Relaxed structures: CoNi2Cu

Biaxial strain was applied to CoNi2Cu in the (010) plane. Positive strain is tensile. Indices refer to the conventional cell of the ordered crystal (P2/m). On the hexagonal axes of the simpler crystal in which Co and Cu aren't told apart, (010) is of the type {11-20}. The atoms and the rest of the lattice relaxed, so that the only stress is the imposed one.

CoNi2Cu (P2/m), -1.2% biaxial strain in the (010) plane, spin-polarized, relaxed in PBEsol (Quantum ESPRESSO) (doubtful):
{"group": "P2/m", "cell": {"a": 4.245, "b": 2.464, "c": 4.265, "beta": 110.57}, "sites": [["Co", "1a", 0, 0, 0], ["Cu", "1f", 0, 0.5, 0.5], ["Ni", "1e", 0.5, 0.5, 0], ["Ni", "1g", 0.5, 0, 0.5]]}

CoNi2Cu (P2/m), -2.4% biaxial strain in the (010) plane, spin-polarized, relaxed in PBEsol (Quantum ESPRESSO) (doubtful):
{"group": "P2/m", "cell": {"a": 4.193, "b": 2.489, "c": 4.213, "beta": 110.57}, "sites": [["Co", "1a", 0, 0, 0], ["Cu", "1f", 0, 0.5, 0.5], ["Ni", "1e", 0.5, 0.5, 0], ["Ni", "1g", 0.5, 0, 0.5]]}

CoNi2Cu (P2/m), -3.6% biaxial strain in the (010) plane, spin-polarized, relaxed in PBEsol (Quantum ESPRESSO) (doubtful):
{"group": "P2/m", "cell": {"a": 4.142, "b": 2.519, "c": 4.161, "beta": 110.57}, "sites": [["Co", "1a", 0, 0, 0], ["Cu", "1f", 0, 0.5, 0.5], ["Ni", "1e", 0.5, 0.5, 0], ["Ni", "1g", 0.5, 0, 0.5]]}

CoNi2Cu (P2/m), -3.6% biaxial strain in the (010) plane, other dimensions held, spin-polarized, relaxed in PBEsol (Quantum ESPRESSO) (doubtful):
{"group": "P2/m", "cell": {"a": 4.142, "b": 2.442, "c": 4.161, "beta": 110.57}, "sites": [["Co", "1a", 0, 0, 0], ["Cu", "1f", 0, 0.5, 0.5], ["Ni", "1e", 0.5, 0.5, 0], ["Ni", "1g", 0.5, 0, 0.5]]}
